Relaxed structures: H4CuBO4Cl

One point defect at a time was put into H4CuBO4Cl: B vacancy; Cu vacancy; Cl-on-Cu antisite. The perfect cell has 44 atoms. Its lattice was held, and the atoms relaxed.

A neutral B vacancy in H4CuBO4Cl (P4/n), 44-atom cell, spin-polarized, relaxed in r2SCAN:
43
Lattice="-6.1313 0 -5.6656 6.1313 0 -5.6656 0 -6.1313 -5.6656" pbc="T T T"
Cl 3.081 -6.1 -13.294
H 1.032 -5.137 -12.738
O 0.253 -5.001 -12.168
O -1.893 -3.018 -12.21
Cu -0.045 -3.023 -12.043
H -2.428 -3.651 -11.659
B 3.048 -3.107 -11.36
O 5.06 -5.771 -10.508
O 2.754 -4.256 -10.515
O 1.213 -0.299 -10.48
O -1.124 -5.946 -10.428
O -3.153 -4.462 -10.445
O -2.73 -1.879 -10.407
H -4.049 -4.169 -10.204
H -1.002 -5.102 -9.952
H 5.227 -4.973 -9.962
H -1.882 -2.067 -9.966
H 1.001 -1.106 -9.968
H 1.992 -4.072 -9.935
Cl 0.04 -3.085 -9.412
Cl -3.065 -0.119 -7.696
H -2.137 -4.213 -7.114
H -4.019 -2.001 -7.107
H 1.886 -1.912 -7.07
H -1.207 -0.948 -7.121
H 5.068 -0.917 -7.065
H 1.246 -5.018 -7.011
O 1.68 -2.801 -6.73
O -1.932 -3.418 -6.575
Cu -0.064 -3.042 -6.56
O -0.381 -1.167 -6.624
O 5.907 -1.058 -6.585
O 0.393 -4.909 -6.543
O -4.223 -2.767 -6.529
B 0.058 -6.074 -5.702
B 0.003 -0.061 -5.705
Cu 3.13 -0.056 -4.984
O 1.166 -0.425 -4.917
Cu -3.019 -0.102 -4.895
O -2.727 -1.97 -4.809
H 1.023 -1.261 -4.429
H -1.932 -2.185 -4.268
Cl -0.034 -3.074 -3.678

A neutral B vacancy in H4CuBO4Cl (P4/n), 44-atom cell, spin-polarized, relaxed in PBEsol:
43
Lattice="-6.0789 0 -5.7313 6.0789 0 -5.7313 0 -6.0789 -5.7313" pbc="T T T"
Cl 3.064 -6.034 -13.415
H 1.115 -5.1 -12.856
O 0.285 -4.962 -12.33
O -1.876 -3.028 -12.312
Cu -0.054 -3.003 -12.174
H -2.412 -3.636 -11.67
B 3.018 -3.083 -11.499
O -1.105 -5.877 -10.572
O 5.005 -5.706 -10.618
O -3.116 -4.386 -10.564
O 2.698 -4.225 -10.636
O 1.194 -0.315 -10.607
O -2.692 -1.825 -10.493
H -4.036 -4.074 -10.402
H -0.973 -5.003 -10.114
H 5.185 -4.865 -10.102
H 1.88 -4.031 -10.105
H -1.803 -1.998 -10.086
H 0.986 -1.165 -10.126
Cl 0.048 -3.067 -9.573
Cl -3.054 -0.172 -7.732
H -2.137 -4.248 -7.165
H -3.982 -1.921 -7.158
H -1.248 -0.946 -7.177
H 1.281 -4.99 -7.067
H 1.901 -1.872 -7.13
H 4.929 -0.909 -7.094
O 1.697 -2.782 -6.805
O -0.378 -1.164 -6.711
O 5.813 -1.055 -6.658
O 0.398 -4.877 -6.62
O -1.922 -3.414 -6.649
Cu -0.057 -3.024 -6.621
O -4.201 -2.732 -6.608
B 0.049 -6.03 -5.763
B 0.012 -0.063 -5.789
O 1.163 -0.437 -4.971
Cu -2.99 -0.094 -4.978
Cu 3.098 -0.039 -5.026
O -2.695 -1.961 -4.873
H 1.011 -1.309 -4.511
H -1.854 -2.182 -4.365
Cl -0.059 -3.042 -3.795

A neutral B vacancy in H4CuBO4Cl (P4/n), 44-atom cell, spin-polarized, relaxed in r2SCAN+D3(BJ):
43
Lattice="-6.1213 0 -5.5588 6.1213 0 -5.5588 0 -6.1213 -5.5588" pbc="T T T"
Cl 3.074 -6.107 -13.042
H 1.043 -5.128 -12.526
O 0.264 -4.99 -11.959
O -1.901 -3.035 -11.999
Cu -0.048 -3.022 -11.848
H -2.43 -3.656 -11.422
B 3.044 -3.096 -11.145
O 5.04 -5.762 -10.292
O 2.748 -4.245 -10.302
O 1.199 -0.301 -10.269
O -1.109 -5.927 -10.22
O -3.141 -4.431 -10.213
O -2.732 -1.887 -10.208
H -4.036 -4.123 -9.995
H -1.89 -2.085 -9.76
H 0.987 -1.107 -9.757
H -0.98 -5.085 -9.744
H 5.21 -4.968 -9.742
H 1.997 -4.055 -9.711
Cl 0.029 -3.08 -9.24
Cl -3.062 -0.098 -7.595
H -2.139 -4.201 -7.01
H -4.011 -1.992 -7.001
H 1.904 -1.921 -6.957
H -1.199 -0.94 -7.012
H 5.045 -0.918 -6.953
H 1.242 -5.02 -6.895
O 1.686 -2.813 -6.633
O -1.931 -3.409 -6.471
Cu -0.062 -3.04 -6.461
O -0.373 -1.161 -6.519
O 5.883 -1.063 -6.475
O 0.384 -4.91 -6.437
O -4.215 -2.756 -6.423
B 0.051 -6.07 -5.589
B 0.008 -0.057 -5.598
Cu 3.121 -0.056 -4.86
O 1.173 -0.428 -4.814
Cu -3.016 -0.09 -4.774
O -2.721 -1.966 -4.704
H 1.026 -1.261 -4.323
H -1.934 -2.185 -4.156
Cl -0.02 -3.071 -3.577

A neutral Cu vacancy in H4CuBO4Cl (P4/n), 44-atom cell, spin-polarized, relaxed in r2SCAN:
{"group": "I4", "cell": {"a": 8.671, "c": 11.331}, "sites": [["B", "8c", 0.2425, 0.2475, 0.2429], ["Cl", "2a", 0, 0, 0.4599], ["Cl", "2a", 0, 0, 0.8842], ["Cl", "4b", 0, 0.5, 0.0822], ["Cu", "2a", 0, 0, 0.6763], ["Cu", "4b", 0, 0.5, 0.2954], ["H", "8c", 0.0367, 0.8281, 0.1707], ["H", "8c", 0.086, 0.25, 0.8645], ["H", "8c", 0.088, 0.257, 0.3787], ["H", "8c", 0.0886, 0.7419, 0.6143], ["O", "8c", 0.1344, 0.8177, 0.6672], ["O", "8c", 0.1397, 0.3276, 0.8177], ["O", "8c", 0.1412, 0.3327, 0.3302], ["O", "8c", 0.1489, 0.8471, 0.1732]]}

A neutral Cu vacancy in H4CuBO4Cl (P4/n), 44-atom cell, spin-polarized, relaxed in r2SCAN+D3(BJ):
{"group": "I4", "cell": {"a": 8.657, "c": 11.118}, "sites": [["B", "8c", 0.2424, 0.2473, 0.2428], ["Cl", "2a", 0, 0, 0.4559], ["Cl", "2a", 0, 0, 0.887], ["Cl", "4b", 0, 0.5, 0.0798], ["Cu", "2a", 0, 0, 0.6753], ["Cu", "4b", 0, 0.5, 0.2978], ["H", "8c", 0.0361, 0.8282, 0.169], ["H", "8c", 0.0864, 0.2496, 0.867], ["H", "8c", 0.0881, 0.2563, 0.3809], ["H", "8c", 0.0885, 0.7416, 0.612], ["O", "8c", 0.1345, 0.8177, 0.6656], ["O", "8c", 0.1398, 0.3275, 0.8193], ["O", "8c", 0.1413, 0.3323, 0.3317], ["O", "8c", 0.1486, 0.8471, 0.1715]]}

A neutral Cl-on-Cu antisite in H4CuBO4Cl (P4/n), 44-atom cell, spin-polarized, relaxed in r2SCAN:
44
Lattice="-6.1313 0 -5.6656 6.1313 0 -5.6656 0 -6.1313 -5.6656" pbc="T T T"
Cl -3.067 -6.127 -13.728
Cl 3.065 -6.127 -13.156
H -2.109 -4.293 -12.777
H 1.174 -5.177 -12.727
O 0.404 -4.984 -12.157
O -1.901 -3.551 -12.176
Cu -0.001 -3.061 -12.103
B -3.043 -3.117 -11.378
B 6.025 -6.103 -11.315
Cl -3.067 -6.127 -10.579
Cu 3.065 -6.127 -10.607
O 4.838 -5.588 -10.645
O -3.446 -4.256 -10.461
O 2.676 -4.089 -10.514
O -2.678 -2.033 -10.514
O -0.793 -5.839 -10.233
O 0.791 -0.283 -10.233
H 5.07 -4.917 -9.98
H -4.29 -4.131 -9.974
H -0.671 -4.948 -9.851
H 1.925 -3.858 -9.939
H -1.927 -2.265 -9.939
H 0.668 -1.174 -9.851
Cl -0.001 -3.061 -9.229
H -4.025 -1.829 -7.111
H 4.955 -0.945 -7.061
H 1.155 -5.231 -7.05
H -2.137 -4.182 -7.032
H 2.135 -1.941 -7.032
H -1.157 -0.891 -7.05
O -1.955 -3.338 -6.573
O 1.953 -2.784 -6.573
O 0.387 -4.997 -6.498
Cu -0.001 -3.061 -6.457
O -4.232 -2.571 -6.51
O -0.389 -1.125 -6.498
O 5.725 -1.138 -6.491
B -3.091 -3.005 -5.712
B 0.104 -0.019 -5.649
O 1.291 -0.534 -4.98
O -2.687 -1.866 -4.795
H -1.844 -1.992 -4.308
H 1.059 -1.205 -4.314
Cl -0.001 -3.061 -3.622

A neutral Cl-on-Cu antisite in H4CuBO4Cl (P4/n), 44-atom cell, spin-polarized, relaxed in PBEsol:
44
Lattice="-6.0789 0 -5.7313 6.0789 0 -5.7313 0 -6.0789 -5.7313" pbc="T T T"
Cl -3.041 -6.074 -13.832
Cl 3.038 -6.074 -13.312
H -2.11 -4.317 -12.893
H 1.245 -5.142 -12.841
O 0.429 -4.941 -12.307
O -1.887 -3.543 -12.309
Cu -0.001 -3.035 -12.243
B 5.973 -6.058 -11.453
B -3.017 -3.088 -11.504
O 4.797 -5.516 -10.772
Cl -3.041 -6.074 -10.684
Cu 3.038 -6.074 -10.701
O -3.437 -4.207 -10.575
O 2.626 -4.072 -10.638
O -2.628 -1.998 -10.638
O -0.781 -5.757 -10.368
O 0.779 -0.313 -10.368
H 5.051 -4.799 -10.135
H -4.318 -4.067 -10.121
H 1.836 -3.832 -10.088
H -1.839 -2.238 -10.088
H -0.636 -4.848 -9.991
H 0.634 -1.222 -9.991
Cl -0.001 -3.035 -9.347
H -3.971 -1.753 -7.162
H 1.199 -5.203 -7.114
H -2.13 -4.212 -7.076
H 2.128 -1.858 -7.076
H -1.201 -0.867 -7.114
H 4.831 -0.928 -7.109
O 0.405 -4.959 -6.573
O -1.941 -3.335 -6.645
O 1.938 -2.735 -6.645
O -4.194 -2.527 -6.578
O -0.407 -1.111 -6.573
O 5.647 -1.129 -6.576
Cu -0.001 -3.035 -6.533
B -3.064 -2.982 -5.772
B 0.103 -0.012 -5.721
O 1.28 -0.554 -5.041
O -2.645 -1.863 -4.844
H -1.763 -2.003 -4.39
H 1.025 -1.271 -4.404
Cl -0.001 -3.035 -3.709

A neutral Cl-on-Cu antisite in H4CuBO4Cl (P4/n), 44-atom cell, spin-polarized, relaxed in r2SCAN+D3(BJ) (doubtful):
44
Lattice="-6.1213 0 -5.5588 6.1213 0 -5.5588 0 -6.1213 -5.5588" pbc="T T T"
Cl -3.062 -6.117 -13.466
Cl 3.06 -6.117 -12.907
H -2.105 -4.294 -12.556
H 1.16 -5.171 -12.513
O -1.899 -3.549 -11.958
O 0.396 -4.977 -11.938
Cu -0.001 -3.056 -11.88
B -3.039 -3.116 -11.163
B 6.019 -6.09 -11.1
Cl -3.062 -6.117 -10.372
Cu 3.06 -6.117 -10.421
O 4.833 -5.59 -10.424
O -3.449 -4.253 -10.25
O 2.678 -4.076 -10.298
O -2.68 -2.037 -10.298
O -0.798 -5.844 -10.016
O 0.796 -0.268 -10.016
H 5.053 -4.902 -9.773
H -4.298 -4.13 -9.773
H 1.925 -3.847 -9.726
H -1.927 -2.265 -9.726
H -0.671 -4.956 -9.63
H 0.669 -1.157 -9.63
Cl -0.001 -3.056 -9.066
H -4.019 -1.818 -6.997
H 4.959 -0.942 -6.955
H 1.159 -5.224 -6.937
H -2.138 -4.174 -6.927
H 2.136 -1.939 -6.927
H -1.161 -0.889 -6.937
O -1.952 -3.332 -6.468
O 1.95 -2.781 -6.468
O 0.385 -4.989 -6.393
Cu -0.001 -3.056 -6.352
O -4.225 -2.563 -6.399
O -0.387 -1.124 -6.393
O 5.723 -1.135 -6.379
B -3.084 -2.996 -5.604
B 0.1 -0.022 -5.541
O 1.287 -0.522 -4.865
O -2.675 -1.859 -4.692
H -1.826 -1.983 -4.214
H 1.066 -1.21 -4.214
Cl -0.001 -3.056 -3.551
